Relaxed structures: C2H7N3O2

In C2H7N3O2, every O atom was replaced by S, Se or Te. Each began in the structure of C2H7N3O2, and the atoms and the lattice relaxed within its symmetry.

C2H7N3O2 (P-1), relaxed in r2SCAN+D3(BJ):
{"group": "P-1", "cell": {"a": 4.254, "b": 6.268, "c": 8.423, "alpha": 106.02, "beta": 93.06, "gamma": 95.59}, "sites": [["C", "2i", 0.3924, 0.6197, 0.3382], ["C", "2i", 0.4535, 0.1691, 0.6922], ["H", "2i", 0.1534, 0.3203, 0.8679], ["H", "2i", 0.2365, 0.0626, 0.8758], ["H", "2i", 0.2554, 0.0949, 0.6001], ["H", "2i", 0.2916, 0.6629, 0.4583], ["H", "2i", 0.3808, 0.9543, 0.313], ["H", "2i", 0.4326, 0.494, 0.6534], ["H", "2i", 0.4902, 0.7206, 0.0505], ["N", "2i", 0.0243, 0.322, 0.2135], ["N", "2i", 0.1492, 0.5135, 0.2047], ["N", "2i", 0.3283, 0.2136, 0.858], ["O", "2i", 0.0998, 0.2376, 0.3272], ["O", "2i", 0.1906, 0.7874, 0.9011]]}

C2H7N3O2 (P-1), relaxed in HSE06+D3(BJ):
{"group": "P-1", "cell": {"a": 4.289, "b": 6.258, "c": 8.532, "alpha": 104.55, "beta": 93.49, "gamma": 95.6}, "sites": [["C", "2i", 0.3782, 0.618, 0.3351], ["C", "2i", 0.4681, 0.1713, 0.6963], ["H", "2i", 0.1685, 0.3173, 0.865], ["H", "2i", 0.248, 0.0593, 0.8737], ["H", "2i", 0.2732, 0.0992, 0.6047], ["H", "2i", 0.2807, 0.6599, 0.4532], ["H", "2i", 0.3682, 0.952, 0.3075], ["H", "2i", 0.4487, 0.4959, 0.6554], ["H", "2i", 0.4804, 0.7265, 0.052], ["N", "2i", 0.0182, 0.3228, 0.214], ["N", "2i", 0.1361, 0.5146, 0.2057], ["N", "2i", 0.3414, 0.211, 0.8569], ["O", "2i", 0.0958, 0.237, 0.3252], ["O", "2i", 0.1905, 0.7857, 0.8979]]}

C2H7N3S2 (P-1), relaxed in rVV10:
{"group": "P-1", "cell": {"a": 4.637, "b": 6.998, "c": 8.674, "alpha": 78.93, "beta": 86.15, "gamma": 82.55}, "sites": [["C", "2i", 0.3218, 0.4934, 0.33], ["C", "2i", 0.4799, 0.2946, 0.3114], ["H", "2i", 0.1688, 0.5948, 0.8382], ["H", "2i", 0.1965, 0.8355, 0.8259], ["H", "2i", 0.2124, 0.4762, 0.4482], ["H", "2i", 0.329, 0.1888, 0.3031], ["H", "2i", 0.3876, 0.7651, 0.5862], ["H", "2i", 0.4331, 0.6721, 0.9338], ["H", "2i", 0.4739, 0.6035, 0.3269], ["N", "2i", 0.0269, 0.2596, 0.7875], ["N", "2i", 0.1089, 0.5658, 0.2094], ["N", "2i", 0.3175, 0.6976, 0.8317], ["S", "2i", 0.0224, 0.8788, 0.3506], ["S", "2i", 0.2718, 0.1582, 0.9328]]}

C2H7N3S2 (P-1), relaxed in HSE06+D3(BJ):
{"group": "P-1", "cell": {"a": 4.591, "b": 6.922, "c": 8.794, "alpha": 79.65, "beta": 86.42, "gamma": 82.2}, "sites": [["C", "2i", 0.3212, 0.4871, 0.3281], ["C", "2i", 0.4839, 0.2888, 0.3082], ["H", "2i", 0.1755, 0.6026, 0.8415], ["H", "2i", 0.2076, 0.8418, 0.8337], ["H", "2i", 0.2125, 0.4693, 0.4434], ["H", "2i", 0.3349, 0.1803, 0.304], ["H", "2i", 0.3764, 0.7671, 0.5939], ["H", "2i", 0.4495, 0.675, 0.9306], ["H", "2i", 0.4705, 0.5984, 0.3264], ["N", "2i", 0.0238, 0.2678, 0.7864], ["N", "2i", 0.1078, 0.5585, 0.2115], ["N", "2i", 0.3254, 0.7036, 0.8339], ["S", "2i", 0.0267, 0.8711, 0.3469], ["S", "2i", 0.2677, 0.1664, 0.9262]]}

C2H7N3Se2 (P-1), relaxed in rVV10:
{"group": "P-1", "cell": {"a": 4.736, "b": 7.307, "c": 8.963, "alpha": 78.21, "beta": 84.84, "gamma": 80.46}, "sites": [["C", "2i", 0.3194, 0.4996, 0.329], ["C", "2i", 0.4849, 0.3083, 0.3117], ["H", "2i", 0.1664, 0.5841, 0.8298], ["H", "2i", 0.1729, 0.8183, 0.8117], ["H", "2i", 0.2119, 0.484, 0.4446], ["H", "2i", 0.3437, 0.2072, 0.3016], ["H", "2i", 0.3916, 0.7517, 0.5869], ["H", "2i", 0.4034, 0.6661, 0.9255], ["H", "2i", 0.4615, 0.6072, 0.322], ["N", "2i", 0.0339, 0.2628, 0.7825], ["N", "2i", 0.1029, 0.5718, 0.2157], ["N", "2i", 0.3027, 0.685, 0.8239], ["Se", "2i", 0.0097, 0.8913, 0.3582], ["Se", "2i", 0.3099, 0.1417, 0.9562]]}

C2H7N3Se2 (P-1), relaxed in HSE06+D3(BJ):
{"group": "P-1", "cell": {"a": 4.691, "b": 7.139, "c": 8.945, "alpha": 78.48, "beta": 85.89, "gamma": 81.1}, "sites": [["C", "2i", 0.3187, 0.4956, 0.3256], ["C", "2i", 0.4835, 0.3029, 0.3075], ["H", "2i", 0.1777, 0.5866, 0.8356], ["H", "2i", 0.1857, 0.8225, 0.8178], ["H", "2i", 0.2103, 0.4769, 0.4392], ["H", "2i", 0.3411, 0.199, 0.2987], ["H", "2i", 0.3889, 0.756, 0.5923], ["H", "2i", 0.4231, 0.6698, 0.9264], ["H", "2i", 0.4609, 0.6047, 0.3232], ["N", "2i", 0.0265, 0.2647, 0.7871], ["N", "2i", 0.1071, 0.5691, 0.2111], ["N", "2i", 0.3145, 0.689, 0.8275], ["Se", "2i", 0.0194, 0.8847, 0.3544], ["Se", "2i", 0.2923, 0.1496, 0.944]]}
